Relaxed structures: CaPt3O6

In CaPt3O6, every Ca atom was replaced by Mg, Sr or Ba. Each began in the structure of CaPt3O6, and the atoms and the lattice relaxed within its symmetry.

MgPt3O6 (Cmmm), relaxed in PBEsol (GPAW):
{"group": "Cmmm", "cell": {"a": 7.065, "b": 9.875, "c": 3.183}, "sites": [["Mg", "2b", 0, 0.5, 0], ["O", "4j", 0, 0.3516, 0.5], ["O", "8p", 0.2127, 0.1272, 0], ["Pt", "2a", 0, 0, 0], ["Pt", "4f", 0.25, 0.25, 0.5]]}

SrPt3O6 (Cmmm), held on the lattice of CaPt3O6, relaxed in PBEsol (GPAW):
{"group": "Cmmm", "cell": {"a": 7.198, "b": 10.126, "c": 3.225}, "sites": [["O", "4j", 0, 0.329, 0.5], ["O", "8p", 0.2017, 0.1319, 0], ["Pt", "2a", 0, 0, 0], ["Pt", "4f", 0.25, 0.25, 0.5], ["Sr", "2b", 0, 0.5, 0]]}
